Relaxed structures: TiTa2Nb5C4

In TiTa2Nb5C4, one Ti atom in 4 was replaced by Sc, Mn or W. All runs used one cell of 48 atoms, in which the atoms and the lattice relaxed.

TiTa2Nb5C4 (P3m1), relaxed in r2SCAN:
{"group": "P3m1", "cell": {"a": 3.115, "c": 19.852}, "sites": [["C", "1b", "1/3", "2/3", 0.0026], ["C", "1b", "1/3", "2/3", 0.2481], ["C", "1b", "1/3", "2/3", 0.4978], ["C", "1b", "1/3", "2/3", 0.7502], ["Nb", "1a", 0, 0, 0.6871], ["Nb", "1a", 0, 0, 0.9391], ["Nb", "1c", "2/3", "1/3", 0.3111], ["Nb", "1c", "2/3", "1/3", 0.5617], ["Nb", "1c", "2/3", "1/3", 0.8134], ["Ta", "1a", 0, 0, 0.4353], ["Ta", "1c", "2/3", "1/3", 0.0653], ["Ti", "1a", 0, 0, 0.1882]]}

TiTa2Nb5C4 (P3m1), relaxed in HSE06:
{"group": "P3m1", "cell": {"a": 3.101, "c": 19.79}, "sites": [["C", "1b", "1/3", "2/3", 0.2498], ["C", "1b", "1/3", "2/3", 0.5015], ["C", "1b", "1/3", "2/3", 0.752], ["C", "1b", "1/3", "2/3", 0.998], ["Nb", "1a", 0, 0, 0.061], ["Nb", "1a", 0, 0, 0.3126], ["Nb", "1c", "2/3", "1/3", 0.187], ["Nb", "1c", "2/3", "1/3", 0.4383], ["Nb", "1c", "2/3", "1/3", 0.6889], ["Ta", "1a", 0, 0, 0.5644], ["Ta", "1c", "2/3", "1/3", 0.9351], ["Ti", "1a", 0, 0, 0.8114]]}

TiTa2Nb5C4 (P3m1), relaxed in HISS:
{"group": "P3m1", "cell": {"a": 3.093, "c": 19.747}, "sites": [["C", "1b", "1/3", "2/3", 0.2498], ["C", "1b", "1/3", "2/3", 0.5015], ["C", "1b", "1/3", "2/3", 0.7521], ["C", "1b", "1/3", "2/3", 0.998], ["Nb", "1a", 0, 0, 0.061], ["Nb", "1a", 0, 0, 0.3126], ["Nb", "1c", "2/3", "1/3", 0.187], ["Nb", "1c", "2/3", "1/3", 0.4383], ["Nb", "1c", "2/3", "1/3", 0.6888], ["Ta", "1a", 0, 0, 0.5644], ["Ta", "1c", "2/3", "1/3", 0.9351], ["Ti", "1a", 0, 0, 0.8114]]}

Sc substituting for Ti in TiTa2Nb5C4 (P3m1), 1 in 4, relaxed in r2SCAN:
{"group": "P3m1", "cell": {"a": 6.242, "c": 19.924}, "sites": [["C", "1c", "2/3", "1/3", 0.0006], ["C", "1c", "2/3", "1/3", 0.2489], ["C", "1c", "2/3", "1/3", 0.4986], ["C", "1c", "2/3", "1/3", 0.7498], ["C", "3d", 0.1666, 0.3332, 0.4985], ["C", "3d", 0.1667, 0.3333, 0.7498], ["C", "3d", 0.1668, 0.3337, 0.0012], ["C", "3d", 0.1707, 0.3414, 0.251], ["Nb", "1a", 0, 0, 0.687], ["Nb", "1a", 0, 0, 0.9377], ["Nb", "1b", "1/3", "2/3", 0.314], ["Nb", "1b", "1/3", "2/3", 0.562], ["Nb", "1b", "1/3", "2/3", 0.8125], ["Nb", "3d", 0.0014, 0.5007, 0.938], ["Nb", "3d", 0.3328, 0.1664, 0.3119], ["Nb", "3d", 0.3333, 0.1666, 0.562], ["Nb", "3d", 0.3333, 0.1666, 0.8126], ["Nb", "3d", 0.5, 0.0001, 0.687], ["Sc", "1a", 0, 0, 0.1848], ["Ta", "1a", 0, 0, 0.4362], ["Ta", "1b", "1/3", "2/3", 0.0659], ["Ta", "3d", 0.3358, 0.1679, 0.0624], ["Ta", "3d", 0.5001, 0.0001, 0.4363], ["Ti", "3d", 0.0024, 0.5012, 0.1899]]}

Sc substituting for Ti in TiTa2Nb5C4 (P3m1), 1 in 4, relaxed in PBEsol:
{"group": "P3m1", "cell": {"a": 6.198, "c": 19.788}, "sites": [["C", "1c", "2/3", "1/3", 0.0002], ["C", "1c", "2/3", "1/3", 0.2486], ["C", "1c", "2/3", "1/3", 0.4989], ["C", "1c", "2/3", "1/3", 0.7499], ["C", "3d", 0.1666, 0.3332, 0.4988], ["C", "3d", 0.1667, 0.3334, 0.7498], ["C", "3d", 0.1668, 0.3337, 0.0011], ["C", "3d", 0.1705, 0.3409, 0.2506], ["Nb", "1a", 0, 0, 0.6872], ["Nb", "1a", 0, 0, 0.9379], ["Nb", "1b", "1/3", "2/3", 0.3138], ["Nb", "1b", "1/3", "2/3", 0.5621], ["Nb", "1b", "1/3", "2/3", 0.8124], ["Nb", "3d", 0.0013, 0.5006, 0.9381], ["Nb", "3d", 0.3328, 0.1664, 0.3117], ["Nb", "3d", 0.3332, 0.1666, 0.8125], ["Nb", "3d", 0.3332, 0.1666, 0.562], ["Nb", "3d", 0.5, 0.0001, 0.6872], ["Sc", "1a", 0, 0, 0.1847], ["Ta", "1a", 0, 0, 0.4363], ["Ta", "1b", "1/3", "2/3", 0.0655], ["Ta", "3d", 0.3362, 0.1681, 0.0625], ["Ta", "3d", 0.5001, 0.0002, 0.4364], ["Ti", "3d", 0.0024, 0.5012, 0.19]]}

Mn substituting for Ti in TiTa2Nb5C4 (P3m1), 1 in 4, spin-polarized, relaxed in r2SCAN:
{"group": "P3m1", "cell": {"a": 6.227, "c": 19.799}, "sites": [["C", "1c", "2/3", "1/3", 0.0038], ["C", "1c", "2/3", "1/3", 0.2469], ["C", "1c", "2/3", "1/3", 0.4974], ["C", "1c", "2/3", "1/3", 0.7505], ["C", "3d", 0.1665, 0.3331, 0.0036], ["C", "3d", 0.1666, 0.3332, 0.7504], ["C", "3d", 0.1667, 0.3334, 0.4972], ["C", "3d", 0.1676, 0.3351, 0.2473], ["Mn", "1a", 0, 0, 0.1895], ["Nb", "1a", 0, 0, 0.6871], ["Nb", "1a", 0, 0, 0.9401], ["Nb", "1b", "1/3", "2/3", 0.3107], ["Nb", "1b", "1/3", "2/3", 0.5614], ["Nb", "1b", "1/3", "2/3", 0.8137], ["Nb", "3d", 0.3317, 0.1658, 0.3099], ["Nb", "3d", 0.3333, 0.1666, 0.8138], ["Nb", "3d", 0.3334, 0.1667, 0.5613], ["Nb", "3d", 0.5, 0, 0.6872], ["Nb", "3d", 0.5002, 0.0004, 0.9399], ["Ta", "1a", 0, 0, 0.4346], ["Ta", "1b", "1/3", "2/3", 0.0652], ["Ta", "3d", 0.0001, 0.5, 0.4345], ["Ta", "3d", 0.3332, 0.1666, 0.0664], ["Ti", "3d", 0.0027, 0.5013, 0.1881]]}

Mn substituting for Ti in TiTa2Nb5C4 (P3m1), 1 in 4, spin-polarized, relaxed in PBEsol:
{"group": "P3m1", "cell": {"a": 6.181, "c": 19.626}, "sites": [["C", "1c", "2/3", "1/3", 0.0047], ["C", "1c", "2/3", "1/3", 0.2468], ["C", "1c", "2/3", "1/3", 0.4973], ["C", "1c", "2/3", "1/3", 0.7507], ["C", "3d", 0.1644, 0.3289, 0.2453], ["C", "3d", 0.1664, 0.3328, 0.0041], ["C", "3d", 0.1666, 0.3332, 0.7507], ["C", "3d", 0.1668, 0.3335, 0.4972], ["Mn", "1a", 0, 0, 0.1945], ["Nb", "1a", 0, 0, 0.6873], ["Nb", "1a", 0, 0, 0.9407], ["Nb", "1b", "1/3", "2/3", 0.3081], ["Nb", "1b", "1/3", "2/3", 0.5612], ["Nb", "1b", "1/3", "2/3", 0.814], ["Nb", "3d", 0, 0.5, 0.6874], ["Nb", "3d", 0.3324, 0.1662, 0.3092], ["Nb", "3d", 0.3332, 0.1666, 0.8141], ["Nb", "3d", 0.3334, 0.1667, 0.5611], ["Nb", "3d", 0.5005, 0.001, 0.9405], ["Ta", "1a", 0, 0, 0.4341], ["Ta", "1b", "1/3", "2/3", 0.0651], ["Ta", "3d", 0.0002, 0.5001, 0.4341], ["Ta", "3d", 0.3319, 0.1659, 0.0678], ["Ti", "3d", 0.0013, 0.5006, 0.1871]]}

W substituting for Ti in TiTa2Nb5C4 (P3m1), 1 in 4, relaxed in r2SCAN:
{"group": "P3m1", "cell": {"a": 6.229, "c": 19.82}, "sites": [["C", "1c", "2/3", "1/3", 0.0033], ["C", "1c", "2/3", "1/3", 0.2478], ["C", "1c", "2/3", "1/3", 0.4976], ["C", "1c", "2/3", "1/3", 0.7505], ["C", "3d", 0.1652, 0.3303, 0.2467], ["C", "3d", 0.1666, 0.3332, 0.0035], ["C", "3d", 0.1667, 0.3333, 0.7505], ["C", "3d", 0.1667, 0.3334, 0.4976], ["Nb", "1a", 0, 0, 0.6872], ["Nb", "1a", 0, 0, 0.9399], ["Nb", "1b", "1/3", "2/3", 0.3095], ["Nb", "1b", "1/3", "2/3", 0.5616], ["Nb", "1b", "1/3", "2/3", 0.8138], ["Nb", "3d", 0.3333, 0.1667, 0.8137], ["Nb", "3d", 0.3333, 0.1667, 0.5615], ["Nb", "3d", 0.3344, 0.1672, 0.311], ["Nb", "3d", 0.5, 0, 0.6872], ["Nb", "3d", 0.5004, 0.0008, 0.9395], ["Ta", "1a", 0, 0, 0.4349], ["Ta", "1b", "1/3", "2/3", 0.0643], ["Ta", "3d", 0.0001, 0.5001, 0.4351], ["Ta", "3d", 0.333, 0.1665, 0.0666], ["Ti", "3d", 0.5002, 0.0003, 0.1873], ["W", "1a", 0, 0, 0.1887]]}

W substituting for Ti in TiTa2Nb5C4 (P3m1), 1 in 4, relaxed in PBEsol:
{"group": "P3m1", "cell": {"a": 6.188, "c": 19.686}, "sites": [["C", "1c", "2/3", "1/3", 0.003], ["C", "1c", "2/3", "1/3", 0.2476], ["C", "1c", "2/3", "1/3", 0.498], ["C", "1c", "2/3", "1/3", 0.7505], ["C", "3d", 0.1655, 0.331, 0.2467], ["C", "3d", 0.1666, 0.3332, 0.0031], ["C", "3d", 0.1666, 0.3333, 0.7505], ["C", "3d", 0.1667, 0.3334, 0.498], ["Nb", "1a", 0, 0, 0.6874], ["Nb", "1a", 0, 0, 0.9397], ["Nb", "1b", "1/3", "2/3", 0.3094], ["Nb", "1b", "1/3", "2/3", 0.5617], ["Nb", "1b", "1/3", "2/3", 0.8137], ["Nb", "3d", 0, 0.5, 0.6874], ["Nb", "3d", 0.3333, 0.1666, 0.5616], ["Nb", "3d", 0.3334, 0.1667, 0.8136], ["Nb", "3d", 0.3345, 0.1673, 0.3108], ["Nb", "3d", 0.5004, 0.0008, 0.9395], ["Ta", "1a", 0, 0, 0.4351], ["Ta", "1b", "1/3", "2/3", 0.0643], ["Ta", "3d", 0.0001, 0.5, 0.4352], ["Ta", "3d", 0.3327, 0.1663, 0.0664], ["Ti", "3d", 0.5004, 0.0007, 0.1875], ["W", "1a", 0, 0, 0.1886]]}

W substituting for Ti in TiTa2Nb5C4 (P3m1), 1 in 4, relaxed in HSE06:
{"group": "P3m1", "cell": {"a": 6.199, "c": 19.75}, "sites": [["C", "1c", "2/3", "1/3", 0.0027], ["C", "1c", "2/3", "1/3", 0.2477], ["C", "1c", "2/3", "1/3", 0.4982], ["C", "1c", "2/3", "1/3", 0.7505], ["C", "3d", 0.1656, 0.3312, 0.2467], ["C", "3d", 0.1666, 0.3333, 0.0029], ["C", "3d", 0.1667, 0.3333, 0.7505], ["C", "3d", 0.1667, 0.3334, 0.4982], ["Nb", "1a", 0, 0, 0.6875], ["Nb", "1a", 0, 0, 0.9399], ["Nb", "1b", "1/3", "2/3", 0.3094], ["Nb", "1b", "1/3", "2/3", 0.5617], ["Nb", "1b", "1/3", "2/3", 0.8135], ["Nb", "3d", 0.3333, 0.1667, 0.8134], ["Nb", "3d", 0.3333, 0.1667, 0.5616], ["Nb", "3d", 0.3341, 0.1671, 0.3108], ["Nb", "3d", 0.5, 0, 0.6875], ["Nb", "3d", 0.5003, 0.0006, 0.9394], ["Ta", "1a", 0, 0, 0.4352], ["Ta", "1b", "1/3", "2/3", 0.0641], ["Ta", "3d", 0.0001, 0.5, 0.4354], ["Ta", "3d", 0.3333, 0.1667, 0.0663], ["Ti", "3d", 0.0001, 0.5, 0.1876], ["W", "1a", 0, 0, 0.1888]]}

W substituting for Ti in TiTa2Nb5C4 (P3m1), 1 in 4, relaxed in HISS:
{"group": "P3m1", "cell": {"a": 6.182, "c": 19.703}, "sites": [["C", "1c", "2/3", "1/3", 0.0027], ["C", "1c", "2/3", "1/3", 0.2476], ["C", "1c", "2/3", "1/3", 0.4982], ["C", "1c", "2/3", "1/3", 0.7505], ["C", "3d", 0.1656, 0.3313, 0.2466], ["C", "3d", 0.1667, 0.3333, 0.0029], ["C", "3d", 0.1667, 0.3333, 0.7505], ["C", "3d", 0.1667, 0.3334, 0.4982], ["Nb", "1a", 0, 0, 0.6875], ["Nb", "1a", 0, 0, 0.94], ["Nb", "1b", "1/3", "2/3", 0.3094], ["Nb", "1b", "1/3", "2/3", 0.5617], ["Nb", "1b", "1/3", "2/3", 0.8135], ["Nb", "3d", 0.3333, 0.1667, 0.5615], ["Nb", "3d", 0.3334, 0.1667, 0.8134], ["Nb", "3d", 0.334, 0.167, 0.3108], ["Nb", "3d", 0.5, 0, 0.6875], ["Nb", "3d", 0.5003, 0.0006, 0.9395], ["Ta", "1a", 0, 0, 0.4352], ["Ta", "1b", "1/3", "2/3", 0.0642], ["Ta", "3d", 0, 0.5, 0.4354], ["Ta", "3d", 0.3335, 0.1667, 0.0663], ["Ti", "3d", 0.0002, 0.5001, 0.1877], ["W", "1a", 0, 0, 0.1887]]}
